Relaxed structures: CsI3

Films of CsI3 with (001) faces were cut to different thicknesses. Each has the bulk's composition, and bare surfaces. The in-plane lattice was held at the bulk's, and all atoms relaxed.

CsI3 (Pnma), relaxed in PBE (Quantum ESPRESSO):
{"group": "Pnma", "cell": {"a": 11.257, "b": 7.238, "c": 10.489}, "sites": [["Cs", "4c", 0.181, 0.75, 0.5297], ["I", "4c", 0.0622, 0.25, 0.7623], ["I", "4c", 0.1326, 0.75, 0.0562], ["I", "4c", 0.1646, 0.25, 0.3675]]}

The (001) surface of CsI3 (Pnma), 5.2 Å film, relaxed in PBE (Quantum ESPRESSO):
8
Lattice="11.2571 0 0 0 7.238 0 0 0 17.9906" pbc="T T F"
I 5.522 1.809 6.264
I 10.131 5.428 7.748
I 3.374 1.809 8.192
Cs 8.816 1.809 8.4
Cs 2.441 5.428 9.591
I 7.883 5.428 9.799
I 1.126 1.809 10.243
I 5.735 5.428 11.726

The (001) surface of CsI3 (Pnma), 10.5 Å film, relaxed in PBE (Quantum ESPRESSO):
16
Lattice="11.2571 0 0 0 7.238 0 0 0 23.2384" pbc="T T F"
I 6.291 1.809 6.481
I 9.573 5.428 7.61
I 4.056 1.809 8.253
Cs 2.135 5.428 8.873
Cs 8.983 1.809 9.436
I 7.284 5.428 9.536
I 1.652 1.809 10.181
I 5.053 5.428 11.438
I 10.682 5.428 11.8
I 7.281 1.809 13.057
I 1.655 5.428 13.703
Cs 3.355 1.809 13.802
Cs 7.763 5.428 14.365
I 9.685 1.809 14.986
I 3.945 5.428 15.629
I 0.663 1.809 16.757

The (001) surface of CsI3 (Pnma), 15.7 Å film, relaxed in PBE (Quantum ESPRESSO):
24
Lattice="11.2571 0 0 0 7.238 0 0 0 28.4862" pbc="T T F"
I 6.168 1.809 6.48
I 9.544 5.428 7.516
I 3.966 1.809 8.293
Cs 2.08 5.428 9.034
Cs 8.979 1.809 9.326
I 7.301 5.428 9.489
I 1.594 1.809 10.265
I 5.143 5.428 11.48
I 10.418 5.428 11.783
I 7.477 1.809 12.982
I 1.428 5.428 13.589
Cs 3.552 1.809 13.76
Cs 7.705 5.428 14.726
I 9.83 1.809 14.898
I 3.78 5.428 15.504
I 0.84 1.809 16.703
I 6.114 1.809 17.007
I 9.664 5.428 18.221
I 3.956 1.809 18.998
Cs 2.278 5.428 19.16
Cs 9.177 1.809 19.452
I 7.291 5.428 20.193
I 1.713 1.809 20.97
I 5.089 5.428 22.006
